Relaxed structures: Ni3Sn

In Ni3Sn, a fraction x of the Sn atoms was replaced by Sb. Every composition used one cell of 8 atoms with 2 of these sites, and the atoms and the lattice relaxed.

Ni3Sn (P63/mmc), relaxed in HSE12 (our DFT code):
{"group": "P6_3/mmc", "cell": {"a": 5.211, "c": 4.208}, "sites": [["Ni", "6h", 0.1615, 0.3229, 0.25], ["Sn", "2d", "1/3", "2/3", 0.75]]}

Ni6SnSb (P-6m2), relaxed in PBEsol (our DFT code):
{"group": "P-6m2", "cell": {"a": 5.22, "c": 4.209}, "sites": [["Ni", "3j", 0.3432, 0.1716, 0], ["Ni", "3k", 0.5063, 0.0126, 0.5], ["Sb", "1b", 0, 0, 0.5], ["Sn", "1c", "1/3", "2/3", 0]]}

Ni6SnSb (P-6m2), relaxed in optPBE-vdW (VASP):
{"group": "P-6m2", "cell": {"a": 5.325, "c": 4.292}, "sites": [["Ni", "3j", 0.344, 0.172, 0], ["Ni", "3k", 0.5064, 0.0128, 0.5], ["Sb", "1b", 0, 0, 0.5], ["Sn", "1c", "1/3", "2/3", 0]]}

Ni6SnSb (P-6m2), relaxed in HSE06 (our DFT code):
{"group": "P-6m2", "cell": {"a": 5.208, "c": 4.241}, "sites": [["Ni", "3j", 0.3386, 0.1693, 0], ["Ni", "3k", 0.5047, 0.0093, 0.5], ["Sb", "1b", 0, 0, 0.5], ["Sn", "1c", "1/3", "2/3", 0]]}

Ni6SnSb (P-6m2), relaxed in HSE12 (our DFT code):
{"group": "P-6m2", "cell": {"a": 5.189, "c": 4.237}, "sites": [["Ni", "3j", 0.3376, 0.1688, 0], ["Ni", "3k", 0.5043, 0.0086, 0.5], ["Sb", "1b", 0, 0, 0.5], ["Sn", "1c", "1/3", "2/3", 0]]}

Ni3Sb (P63/mmc), relaxed in optPBE-vdW (VASP):
{"group": "P6_3/mmc", "cell": {"a": 5.333, "c": 4.297}, "sites": [["Ni", "6h", 0.1618, 0.3236, 0.25], ["Sb", "2d", "1/3", "2/3", 0.75]]}

Ni3Sb (P63/mmc), relaxed in HSE12 (our DFT code):
{"group": "P6_3/mmc", "cell": {"a": 5.184, "c": 4.246}, "sites": [["Ni", "6h", 0.165, 0.3299, 0.25], ["Sb", "2d", "1/3", "2/3", 0.75]]}
